Computed properties of Ru2Pt4CoCu (C222)

Ru2Pt4CoCu was derived from RuIr2Co (I-4m2) by replacing 50% of the Co by Cu in an ordered pattern, then replacing Ir by Pt.

Method
Structure relaxed by PBEsol in our DFT code. Relaxed separately: the hybrid HSE06 (our DFT code) and the machine-learned potential MACE-MPA-0.

Computing times, on virtual CPUs of a shared AMD EPYC server
Method | k-points | One run
PBEsol (our DFT code) | 8×8×7 | 2.4 min on 1 CPU
r2SCAN (VASP) | 8×8×7 | not given
TM (VASP) | 8×8×7 | not given
HSE06 (our DFT code) | 7×7×6 | 2.1 min on 12 CPUs
MACE-MPA-0 | n/a | under 1 s on 1 CPU
PBEsol+DMFT (w2dynamics) | 8×8×6 | not given
One run is the wall time to compute the 8-atom cell from scratch, at fixed geometry with those k-points, plus any analysis of its bands, orbitals and charges, which differs between methods. DMFT's k-points and times are for primitive cells, which can have fewer atoms, and one run covers its bands and all the iterations of its loop.

HSE06 tends to make a metal's bands too wide and its moments too large, so a GGA is often nearer to measurement. Bulk Ru2Pt4CoCu was computed with parallel spins. At its relaxed geometry under PBEsol, the lower of two antiparallel starts ends within 15 meV per magnetic atom, so the true order is left open.

Structure
The crystal is orthorhombic (C222). Its primitive cell in JSON:
{"lattice_angstrom": [[-1.9, -1.9, -3.7666], [-1.9, -1.9, 3.7666], [-3.8093, 3.8093, 0.0]], "species": ["Cu", "Co", "Ru", "Ru", "Pt", "Pt", "Pt", "Pt"], "fractional": [[0.0, 0.0, 0.0], [0.5, 0.5, 0.5], [0.5, 0.0, 0.7429], [0.0, 0.5, 0.2571], [0.5, 0.5, 0.0], [0.0, 0.0, 0.5], [0.5, 0.0, 0.2478], [0.0, 0.5, 0.7522]]}

Properties
Method | Formation energy (eV/atom) | Spin moment per atom (μB) | Volume per atom (Å³) | Bulk modulus (GPa)
PBEsol | 0.047 | 0.22 | 13.63 | 274
HSE06 | n/a | 1.01 | n/a | n/a
MACE-MPA-0 | 0.039 | n/a | 14.25 | 252

It has no band gap in PBEsol, and the states at the Fermi level are mainly Ru d, Pt d and Co d. It has none in HSE06 either. Dynamical mean-field theory (PBEsol+DMFT in w2dynamics; U = 7.3 eV and J = 0.88 eV on Co d; U = 4.7 eV and J = 0.62 eV on Ru d) describes the paramagnet at 600 K. Such results depend on U and J. The paramagnet is a Fermi liquid. It has a mass enhancement of 1.6 and unscreened d moments of up to 0.9 μB.

Stability
At 0 K, PBEsol finds no imaginary vibration at the zone centre. In PBEsol it is unstable against its elements.